Relaxed structures: CsPbI3

The crystal structure of CsPbI3 was changed from Pm-3m to Pnma or P4/mbm. The composition was held, and the atoms and the lattice relaxed within each structure's symmetry.

CsPbI3 (P4/mbm), unstable to distortion according to a learned potential, relaxed in PBEsol (VASP):
{"group": "P4/mbm", "cell": {"a": 8.602, "c": 6.374}, "sites": [["Cs", "2d", 0, 0.5, 0], ["I", "2a", 0, 0, 0], ["I", "4h", 0.181, 0.319, 0.5], ["Pb", "2b", 0, 0, 0.5]]}
